Relaxed structures: PbTiO3

One point defect at a time was put into PbTiO3: Ti vacancy; Pb interstitial; Li interstitial. The perfect cell has 30 atoms. Its lattice was held, and the atoms relaxed.

A neutral Ti vacancy in PbTiO3 (P4mm), 30-atom cell, relaxed in PBEsol (Quantum ESPRESSO):
29
Lattice="3.8611 3.8611 -4.2614 3.8611 -3.8611 -4.2614 -3.8611 0 -8.5227" pbc="T T T"
O 2.363 -1.931 -12.982
O 2.11 1.931 -12.905
Pb 0.235 -3.723 -12.309
Pb 0.235 -0.138 -12.309
Pb 3.832 -0.169 -11.984
O -0.034 -1.931 -10.869
O 2.041 0.128 -10.87
O 0.042 1.931 -10.937
O 5.711 -0.007 -10.693
Ti -1.803 1.931 -10.551
Ti -1.792 -1.931 -10.426
Ti 1.93 1.931 -10.32
O 3.74 1.931 -9.945
O 1.367 1.931 -8.54
Pb 3.927 0.033 -8.072
O 1.006 -1.931 -7.959
Pb -0.03 0.169 -7.722
O -1.82 -0.128 -6.609
O 3.817 1.931 -6.566
O 5.761 -0.018 -6.501
O 3.823 -1.931 -6.414
O 1.85 0.007 -6.432
O 0.109 1.931 -6.322
Ti 1.936 -1.931 -6.039
Ti 2.013 1.931 -5.968
O 1.97 -1.931 -4.253
O 1.958 1.931 -4.212
Pb 0.066 -0.033 -3.811
O 1.9 0.018 -2.24

A neutral Pb interstitial in PbTiO3 (P4mm), 30-atom cell, relaxed in PBEsol (Quantum ESPRESSO):
31
Lattice="3.8611 3.8611 -4.2614 3.8611 -3.8611 -4.2614 -3.8611 0 -8.5227" pbc="T T T"
Pb 3.616 0 -13.915
O 1.992 -1.836 -13.079
O 1.992 1.836 -13.079
Pb 0.243 0 -12.454
Pb 4.016 0 -11.263
O 0.052 -1.844 -10.858
O 0.052 1.844 -10.858
O 1.87 0 -10.353
Ti 1.882 -1.941 -10.152
O 6.027 0 -10.248
Ti 1.882 1.941 -10.152
Pb -3.612 0 -8.554
O 1.728 -2.101 -8.377
O 1.728 2.101 -8.377
Pb -0.087 0 -8.03
Pb 3.794 0 -8.039
O 5.797 0 -6.883
O -1.986 0 -6.554
O 1.922 0 -6.603
O 3.85 -1.835 -6.512
O 3.85 1.835 -6.512
O -0.051 -1.737 -6.084
O -0.051 1.737 -6.084
Ti 1.995 -1.826 -6.009
Ti 1.995 1.826 -6.009
O 2 -1.636 -4.236
O 2 1.636 -4.236
Pb -0.072 0 -3.933
Ti 1.908 -1.852 -2.144
O 1.817 0 -2.126
Ti 1.908 1.852 -2.144

A neutral Li interstitial in PbTiO3 (P4mm), 30-atom cell, relaxed in PBEsol (Quantum ESPRESSO):
31
Lattice="3.8611 3.8611 -4.2614 3.8611 -3.8611 -4.2614 -3.8611 0 -8.5227" pbc="T T T"
O 1.94 0 -14.869
Li 3.862 0 -14.681
Ti 1.967 -1.914 -14.632
Ti 1.967 1.914 -14.632
O 1.886 -2.013 -12.827
O 1.886 2.013 -12.827
Pb 0.074 0 -12.267
Pb 3.859 0 -12.036
O 1.929 0 -10.671
O 0.017 -1.945 -10.607
O 3.85 -1.93 -10.639
O 5.786 0 -10.622
O 0.017 1.945 -10.607
O 3.85 1.93 -10.639
Ti 1.916 -1.936 -10.233
Ti 1.916 1.936 -10.233
O 1.946 -1.886 -8.455
O 1.946 1.886 -8.455
Pb -0.056 0 -7.987
Pb 3.851 0 -7.973
O 3.844 -1.974 -6.37
O 1.935 0 -6.356
O 3.844 1.974 -6.37
O -1.942 0 -6.284
Ti 1.914 -1.896 -6.013
Ti 1.914 1.896 -6.013
O 1.93 -1.935 -4.225
O 1.93 1.935 -4.225
Pb -0.035 0 -3.798
O 1.901 0 -2.167
Pb 0.133 0 -0.23
